Si2As3PO14 (P1)

Si2As3PO14 was derived from SiP2O7 (P21/c) by replacing 75% of the P by As in an ordered pattern.

We optimised the atoms and lattice with plane-wave PBEsol in VASP. We then ran the hybrid HSE06 (VASP) on the result. For comparison we relaxed it with the machine-learned potential MACE-MPA-0.

Computing times, on virtual CPUs of a shared server
Method | k-points | One run
PBEsol (VASP) | 5×3×3 | not given
r2SCAN (GPAW) | 5×3×3 | 5.4 min on 8 CPUs
HSE06 (VASP) | 3×2×2 | not given
MACE-MPA-0 | n/a | under 1 s on 1 CPU
One run is the wall time to compute the 20-atom cell from scratch, at fixed geometry with those k-points, plus any analysis of its bands, orbitals and charges, which differs between methods.

The formation energy's elemental references include orthorhombic P.

The crystal is triclinic (P1). Its primitive cell in extended XYZ format, in Å:
20
Lattice="4.494 -0.0373 -0.0315 -0.062 7.3862 -0.0491 -1.6001 -0.0291 6.2914" pbc="T T T"
O 1.232 7.256 1.41
O 2.313 3.56 1.614
O 1.626 7.284 4.692
O 0.536 3.83 4.671
O 0.383 2.293 2.659
O 3.145 5.982 0.518
O 2.425 5.106 3.683
O -0.29 1.324 5.638
O 3.337 1.109 0.692
O 0.298 4.848 2.407
O -0.591 6.274 5.357
O 2.515 2.523 3.863
O 3.535 7.288 3.086
O 0.02 3.646 0.044
Si 0.586 7.312 6.158
Si 1.43 3.707 3.139
As -0.018 0.821 1.93
As 3.637 4.518 1.173
As -0.767 2.816 5.042
P 2.844 6.471 4.236

Method | Band gap (eV) | Formation energy (eV/atom) | Volume per atom (Å³) | Bulk modulus (GPa)
PBEsol | 2.69 | −1.771 | 10.42 | n/a
HSE06 | 4.67 | n/a | n/a | n/a
MACE-MPA-0 | n/a | −1.814 | 10.90 | 123

In PBEsol the gap is direct; the valence edge is mainly O p; the conduction edge is mainly O p, As s and O s.

At 0 K, MACE-MPA-0 finds no imaginary vibration in a supercell of 80 atoms. Its PBEsol energy of mixing from SiP2O7 and SiAs2O7 in the P21/c structure is +7 meV/atom.